Relaxed structures: SiSn

Films of SiSn with (110) faces were cut to different thicknesses. Hydrogen caps every broken bond. The in-plane lattice was held at the bulk's, and all atoms relaxed.

The (110) surface of SiSn (F-43m), 6.4 Å film, hydrogen-capped, relaxed in PBEsol (VASP):
10
Lattice="5.9953 0 0 0 4.2393 0 0 0 20.0955" pbc="T T F"
H 0.497 0 6.554
H 3.848 2.12 6.738
Sn 1.509 0 7.956
Si 2.975 2.12 7.967
Si 0 0 10.048
Sn 4.501 2.12 10.048
Sn 1.509 0 12.14
Si 2.975 2.12 12.129
H 3.848 2.12 13.358
H 0.497 0 13.542

The (110) surface of SiSn (F-43m), 8.5 Å film, hydrogen-capped, relaxed in PBEsol (VASP):
12
Lattice="5.9953 0 0 0 4.2393 0 0 0 22.2144" pbc="T T F"
H 0.498 0 6.552
H 3.848 2.12 6.739
Sn 1.508 0 7.956
Si 2.974 2.12 7.968
Si 0.001 0 10.051
Sn 4.499 2.12 10.054
Sn 1.502 0 12.161
Si 2.999 2.12 12.163
Si 5.972 0 14.247
Sn 4.506 2.12 14.259
H 0.85 0 15.476
H 3.495 2.12 15.663

The (110) surface of SiSn (F-43m), 10.6 Å film, hydrogen-capped, relaxed in PBEsol (VASP):
14
Lattice="5.9953 0 0 0 4.2393 0 0 0 24.3333" pbc="T T F"
H 0.496 0 6.552
H 3.848 2.12 6.737
Sn 1.508 0 7.956
Si 2.974 2.12 7.967
Si 0.001 0 10.053
Sn 4.499 2.12 10.055
Sn 1.5 0 12.167
Si 3 2.12 12.167
Si 0.001 0 14.28
Sn 4.499 2.12 14.279
Sn 1.508 0 16.378
Si 2.974 2.12 16.366
H 3.848 2.12 17.596
H 0.496 0 17.781

The (110) surface of SiSn (F-43m), 12.7 Å film, hydrogen-capped, relaxed in PBEsol (VASP):
16
Lattice="5.9953 0 0 0 4.2393 0 0 0 26.4522" pbc="T T F"
H 0.497 0 6.551
H 3.847 2.12 6.737
Sn 1.508 0 7.955
Si 2.974 2.12 7.966
Si 0 0 10.052
Sn 4.499 2.12 10.054
Sn 1.5 0 12.168
Si 2.999 2.12 12.168
Si 0.001 0 14.284
Sn 4.498 2.12 14.284
Sn 1.501 0 16.398
Si 2.998 2.12 16.4
Si 5.971 0 18.486
Sn 4.505 2.12 18.498
H 0.85 0 19.715
H 3.494 2.12 19.902
